Computed properties of Y2OS2 (Ibam)

This crystal was built from Bi2OS2 (Ibam) by replacing Bi by Y.

Our DFT code relaxed the cell in r2SCAN, with our DFT code's soft PAW datasets, plane waves to 500 eV, Gaussian smearing of 0.02 eV. That geometry also served for the hybrid HSE06 (our DFT code). A copy was also relaxed with PBEsol (our DFT code).

Computing times, on virtual CPUs of a shared AMD EPYC server
Method | k-points | One run
r2SCAN (our DFT code) | 6×6×6 | 55 s on 1 CPU
PBEsol (our DFT code) | 6×6×6 | 32 s on 1 CPU
mBEEF (VASP) | 6×6×6 | not given
r2SCAN+D3(BJ) (our DFT code) | 6×6×6 | 39 s on 1 CPU
r2SCAN0 (VASP) | 3×3×3 | not given
HSE06 (our DFT code) | 3×3×3 | 45 s on 1 CPU
One run is the wall time to compute the 10-atom cell from scratch, at fixed geometry with those k-points, plus any analysis of its bands, orbitals and charges, which differs between methods.

The formation energy's elemental references include the S8 molecule.

The crystal is orthorhombic (Ibam). Its primitive cell in JSON:
{"lattice_angstrom": [[-3.2861, 2.7936, -5.2924], [3.2861, 2.7936, 5.2924], [3.2861, -2.7936, -5.2924]], "species": ["O", "O", "S", "S", "S", "S", "Y", "Y", "Y", "Y"], "fractional": [[0.75, 0.75, 0.0], [0.25, 0.25, 0.0], [0.855, 0.6428, 0.4978], [0.145, 0.3572, 0.5022], [0.645, 0.1428, 0.7877], [0.355, 0.8572, 0.2123], [0.6023, 0.714, 0.3163], [0.3977, 0.286, 0.6837], [0.8977, 0.214, 0.1118], [0.1023, 0.786, 0.8882]]}

At 0 K, r2SCAN finds no imaginary vibration at the zone centre.

Property | Method and value
Band gap (eV) | r2SCAN gives 1.22, HSE06 gives 1.75, PBEsol gives 0.61
Formation energy (eV/atom) | r2SCAN gives −2.937, PBEsol gives −2.684
Volume per atom (Å³) | r2SCAN gives 19.43, PBEsol gives 18.83
Mean static permittivity | r2SCAN gives 17.7

In r2SCAN the gap is indirect; the valence edge is mainly S p; the conduction edge is mainly Y d. r2SCAN0 typically makes a semiconductor's gap 0.7 eV too wide. The hybrid r2SCAN0 in the program VASP disagrees on the band gap, giving 2.74 eV.

A sample of this composition has been made, with a cell that fits P21/c (Schleid, 1992).